Relaxed structures: CaB6

In CaB6, every Ca atom was replaced by Mg, Sr or Eu. Each began in the structure of CaB6, and the atoms and the lattice relaxed within its symmetry.

MgB6 (Pm-3m), unstable to distortion according to a learned potential, relaxed in PBEsol (VASP):
{"group": "Pm-3m", "cell": {"a": 4.097}, "sites": [["B", "6f", 0.2007, 0.5, 0.5], ["Mg", "1a", 0, 0, 0]]}

SrB6 (Pm-3m), held on the lattice of CaB6, relaxed in PBEsol (VASP):
{"group": "Pm-3m", "cell": {"a": 4.129}, "sites": [["B", "6f", 0.2021, 0.5, 0.5], ["Sr", "1a", 0, 0, 0]]}
